Relaxed structures: In3Ga3SeTe5

Sheets with different numbers of layers were taken from layered In3Ga3SeTe5, stacked as in the bulk. Each sheet stands free in vacuum, and its atoms and in-plane lattice relaxed.

In3Ga3SeTe5 (Cm), relaxed in rVV10 (our DFT code):
{"group": "Cm", "cell": {"a": 17.81, "b": 4.251, "c": 10.644, "beta": 101.33}, "sites": [["Ga", "2a", 0.1284, 0, 0.4257], ["Ga", "2a", 0.3647, 0.5, 0.5699], ["Ga", "2a", 0.4343, 0, 0.9084], ["In", "2a", 0.0677, 0.5, 0.0732], ["In", "2a", 0.2488, 0, 0.31], ["In", "2a", 0.2529, 0.5, 0.7014], ["Se", "2a", 0.348, 0.5, 0.3315], ["Te", "2a", 0.0357, 0.5, 0.3349], ["Te", "2a", 0.1424, 0, 0.6843], ["Te", "2a", 0.1733, 0, 0.0429], ["Te", "2a", 0.3463, 0.5, 0.9585], ["Te", "2a", 0.4575, 0, 0.6593]]}

In3Ga3SeTe5 (Cm), relaxed in r2SCAN+D4 (our DFT code):
{"group": "Cm", "cell": {"a": 18.099, "b": 4.148, "c": 10.669, "beta": 104.06}, "sites": [["Ga", "2a", 0.1317, 0, 0.4238], ["Ga", "2a", 0.3614, 0.5, 0.5726], ["Ga", "2a", 0.4351, 0, 0.9072], ["In", "2a", 0.0673, 0.5, 0.0739], ["In", "2a", 0.2463, 0, 0.3146], ["In", "2a", 0.2546, 0.5, 0.6968], ["Se", "2a", 0.3428, 0.5, 0.3387], ["Te", "2a", 0.0408, 0.5, 0.3307], ["Te", "2a", 0.1467, 0, 0.6774], ["Te", "2a", 0.1698, 0, 0.0486], ["Te", "2a", 0.3504, 0.5, 0.9524], ["Te", "2a", 0.453, 0, 0.6633]]}

A sheet of In3Ga3SeTe5 (Cm), 1 layer, relaxed in HSE06+D3 (VASP):
12
Lattice="12.3262 0.004 0 -0.6954 4.0777 0 0 0 18.6979" pbc="T T F"
Se 5.34 3.009 6.557
Te 1.932 0.329 6.968
Te 9.106 1.553 7.345
In 4.591 0.783 7.833
Ga 7.227 3.331 8.067
In 0.839 2.241 8.747
Ga 10.695 1.824 9.508
Ga 4.335 0.739 10.442
In 7.106 3.31 10.672
Te 2.445 2.515 11.126
Te 9.866 3.781 11.161
Te 6.305 1.075 12.191

A sheet of In3Ga3SeTe5 (Cm), 1 layer, relaxed in rVV10 (our DFT code):
12
Lattice="12.492 -0.01 0 -0.7094 4.1598 0 0 0 18.6979" pbc="T T F"
Se 5.404 3.062 6.509
Te 1.935 0.33 6.902
Te 9.246 1.577 7.304
In 4.635 0.79 7.819
Ga 7.335 3.391 8.042
In 0.838 2.283 8.723
Ga 10.844 1.849 9.526
Ga 4.372 0.746 10.472
In 7.217 3.371 10.69
Te 2.45 2.558 11.173
Te 10.026 3.85 11.219
Te 6.394 1.09 12.238

A sheet of In3Ga3SeTe5 (Cm), 1 layer, relaxed in r2SCAN+D3(BJ) (our DFT code):
12
Lattice="12.276 -0.0066 0 -0.6961 4.0817 0 0 0 18.6979" pbc="T T F"
Se 5.314 3.006 6.557
Te 1.918 0.327 6.955
Te 9.071 1.547 7.349
In 4.572 0.78 7.849
Ga 7.195 3.327 8.065
In 0.823 2.241 8.736
Ga 10.652 1.817 9.513
Ga 4.312 0.735 10.449
In 7.075 3.307 10.66
Te 2.426 2.514 11.127
Te 9.84 3.778 11.163
Te 6.282 1.071 12.194

A sheet of In3Ga3SeTe5 (Cm), 1 layer, relaxed in r2SCAN+D4 (our DFT code):
12
Lattice="12.2878 -0.0062 0 -0.6966 4.0848 0 0 0 18.6979" pbc="T T F"
Se 5.319 3.009 6.558
Te 1.92 0.327 6.956
Te 9.077 1.548 7.349
In 4.577 0.78 7.848
Ga 7.202 3.33 8.066
In 0.824 2.242 8.737
Ga 10.662 1.818 9.512
Ga 4.317 0.736 10.448
In 7.082 3.31 10.662
Te 2.431 2.516 11.126
Te 9.848 3.781 11.161
Te 6.288 1.072 12.193

A sheet of In3Ga3SeTe5 (Cm), 2 layers, relaxed in HSE06+D3 (VASP):
24
Lattice="12.3612 0.0066 0 -0.6965 4.0842 0 0 0 26.1551" pbc="T T F"
Se 5.368 3.017 6.428
Te 1.948 0.332 6.837
Te 9.149 1.56 7.203
In 4.612 0.787 7.698
Ga 7.269 3.341 7.922
In 0.854 2.247 8.613
Ga 10.74 1.832 9.367
Ga 4.351 0.742 10.304
In 7.148 3.32 10.524
Te 2.465 2.522 10.991
Te 9.907 3.791 11.016
Te 6.34 1.081 12.027
Se 1 0.171 14.147
Te 9.263 1.58 14.584
Te 4.056 2.793 14.956
In 11.928 2.034 15.423
Ga 2.875 0.49 15.669
In 8.145 3.491 16.349
Ga 5.667 3.068 17.102
Ga 11.662 1.989 18.031
In 2.765 0.472 18.273
Te 9.771 3.768 18.714
Te 5.532 0.943 18.751
Te 1.267 2.318 19.789

A sheet of In3Ga3SeTe5 (Cm), 2 layers, relaxed in rVV10 (our DFT code):
24
Lattice="12.5602 -0.0074 0 -0.7124 4.1774 0 0 0 26.1551" pbc="T T F"
Se 5.426 3.075 6.514
Te 1.944 0.332 6.889
Te 9.297 1.586 7.269
In 4.648 0.793 7.812
Ga 7.388 3.409 8.007
In 0.84 2.293 8.703
Ga 10.905 1.86 9.491
Ga 4.371 0.745 10.465
In 7.274 3.39 10.652
Te 2.447 2.567 11.169
Te 10.09 3.87 11.186
Te 6.439 1.098 12.181
Se 1.023 0.174 13.96
Te 9.407 1.604 14.422
Te 4.143 2.856 14.8
In 12.124 2.068 15.283
Ga 2.939 0.501 15.52
In 8.277 3.561 16.228
Ga 5.772 3.134 17.005
Ga 11.85 2.021 17.939
In 2.843 0.485 18.171
Te 9.93 3.843 18.647
Te 5.658 0.965 18.692
Te 1.311 2.373 19.713

A sheet of In3Ga3SeTe5 (Cm), 2 layers, relaxed in r2SCAN+D3(BJ) (our DFT code):
24
Lattice="12.3111 -0.0033 0 -0.697 4.0868 0 0 0 26.1551" pbc="T T F"
Se 5.328 3.011 6.472
Te 1.921 0.328 6.864
Te 9.101 1.552 7.245
In 4.578 0.781 7.758
Ga 7.226 3.335 7.961
In 0.826 2.244 8.644
Ga 10.685 1.822 9.408
Ga 4.308 0.735 10.355
In 7.111 3.316 10.553
Te 2.426 2.517 11.04
Te 9.875 3.787 11.059
Te 6.304 1.075 12.064
Se 1.007 0.172 14.099
Te 9.236 1.575 14.532
Te 4.048 2.793 14.92
In 11.896 2.029 15.397
Ga 2.872 0.49 15.627
In 8.112 3.486 16.3
Ga 5.655 3.067 17.064
Ga 11.624 1.982 17.996
In 2.767 0.472 18.221
Te 5.538 0.944 18.711
Te 9.736 3.763 18.674
Te 1.277 2.321 19.752

A sheet of In3Ga3SeTe5 (Cm), 2 layers, relaxed in r2SCAN+D4 (our DFT code):
24
Lattice="12.3274 -0.0025 0 -0.6976 4.0906 0 0 0 26.1551" pbc="T T F"
Se 5.344 3.016 6.443
Te 1.932 0.33 6.835
Te 9.117 1.555 7.217
In 4.592 0.783 7.726
Ga 7.242 3.34 7.934
In 0.834 2.247 8.613
Ga 10.706 1.826 9.379
Ga 4.322 0.737 10.324
In 7.127 3.32 10.527
Te 2.439 2.521 11.009
Te 9.893 3.792 11.031
Te 6.316 1.077 12.038
Se 1.003 0.171 14.13
Te 9.241 1.576 14.561
Te 4.048 2.795 14.947
In 11.903 2.03 15.425
Ga 2.871 0.49 15.655
In 8.116 3.489 16.331
Ga 5.656 3.069 17.092
Ga 11.632 1.984 18.026
In 2.765 0.472 18.251
Te 5.536 0.944 18.74
Te 9.745 3.767 18.705
Te 1.272 2.322 19.78
